In2SnMoO8 (Cmmm)

The starting structure is a calculated one from the Alexandria database (agm004900493).

Method
r2SCAN: meta-GGA DFT (VASP), gave the structure
HSE06: hybrid DFT (VASP), at the r2SCAN geometry
PBEsol: plane-wave DFT (VASP), relaxed for itself
PET-MAD-S 1.6: machine-learned potential, relaxed for itself

Computing times, on virtual CPUs of a shared Intel Xeon server
Method | k-points | One run
r2SCAN (VASP) | 6×6×4 | not given
r2SCAN (GPAW) | 6×6×4 | 3 min on 8 CPUs
PBEsol (VASP) | 6×6×4 | not given
LAK (VASP) | 6×6×4 | not given
SCAN+rVV10 (VASP) | 6×6×4 | not given
HSE06 (VASP) | 3×3×3 | not given
HSE12 (VASP) | 3×3×3 | not given
PET-MAD-S 1.6 | n/a | under 1 s on 1 CPU
One run is the wall time to compute the 12-atom cell from scratch, at fixed geometry with those k-points, plus any analysis of its bands, orbitals and charges, which differs between methods.

Structure
data_In2SnMoO8
_symmetry_space_group_name_H-M 'Cmmm'
_symmetry_Int_Tables_number 65
_cell_length_a 6.687
_cell_length_b 6.942
_cell_length_c 6.397
_cell_angle_alpha 90
_cell_angle_beta 90
_cell_angle_gamma 90
loop_
_atom_site_label
_atom_site_fract_x
_atom_site_fract_y
_atom_site_fract_z
O1 0.2046 0 0
O2 0.2142 0 0.5
O3 0 0.317 0.2718
Mo1 0 0.5 0.5
In1 0 0 0.2518
Sn1 0 0.5 0

In has 6 O at 2.11 to 2.20 Å; Sn has 6 O at 1.98 to 2.15 Å; Mo has 6 O at 1.91 to 1.94 Å.

Stability
At 0 K, PBEsol finds it unstable, with imaginary vibration at the zone centre (down to 49i cm⁻¹).

Properties
Property | r2SCAN | HSE06 | PBEsol | PET-MAD-S 1.6
Band gap (eV) | 1.24 | 2.24 | 0.77 | n/a
Formation energy (eV/atom) | −1.899 | n/a | −1.748 | n/a
Volume per atom (Å³) | 12.37 | n/a | 12.36 | 12.30
Bulk modulus (GPa) | n/a | n/a | 175 | 182
Harmonic-mean electron mass (m_e) | 0.632 | n/a | 0.534 | n/a
Harmonic-mean hole mass (m_e) | 1.83 | n/a | 1.81 | n/a

In r2SCAN the gap is indirect; the valence edge is mainly O p.